Relaxed structures: ZrReS4

Biaxial strain was applied to ZrReS4 in the (0001) plane. Positive strain is tensile. The atoms and the rest of the lattice relaxed, so that the only stress is the imposed one.

ZrReS4 (P-6m2), -1% biaxial strain in the (0001) plane, relaxed in PBE+D3(BJ) (VASP):
{"group": "P-6m2", "cell": {"a": 3.345, "c": 11.778}, "sites": [["Re", "1c", "1/3", "2/3", 0], ["S", "2g", 0, 0, 0.1221], ["S", "2h", "1/3", "2/3", 0.3616], ["Zr", "1b", 0, 0, 0.5]]}

ZrReS4 (P-6m2), -0.5% biaxial strain in the (0001) plane, relaxed in PBE+D3(BJ) (VASP):
{"group": "P-6m2", "cell": {"a": 3.362, "c": 11.767}, "sites": [["Re", "1c", "1/3", "2/3", 0], ["S", "2g", 0, 0, 0.1216], ["S", "2h", "1/3", "2/3", 0.3619], ["Zr", "1b", 0, 0, 0.5]]}

ZrReS4 (P-6m2), +0.5% biaxial strain in the (0001) plane, relaxed in PBE+D3(BJ) (VASP):
{"group": "P-6m2", "cell": {"a": 3.396, "c": 11.747}, "sites": [["Re", "1c", "1/3", "2/3", 0], ["S", "2g", 0, 0, 0.1208], ["S", "2h", "1/3", "2/3", 0.3626], ["Zr", "1b", 0, 0, 0.5]]}

ZrReS4 (P-6m2), +1% biaxial strain in the (0001) plane, relaxed in PBE+D3(BJ) (VASP):
{"group": "P-6m2", "cell": {"a": 3.413, "c": 11.737}, "sites": [["Re", "1c", "1/3", "2/3", 0], ["S", "2g", 0, 0, 0.1204], ["S", "2h", "1/3", "2/3", 0.3629], ["Zr", "1b", 0, 0, 0.5]]}

ZrReS4 (P-6m2), +1% biaxial strain in the (0001) plane, other dimensions held, relaxed in PBE+D3(BJ) (VASP):
{"group": "P-6m2", "cell": {"a": 3.413, "c": 11.758}, "sites": [["Re", "1c", "1/3", "2/3", 0], ["S", "2g", 0, 0, 0.1202], ["S", "2h", "1/3", "2/3", 0.3632], ["Zr", "1b", 0, 0, 0.5]]}
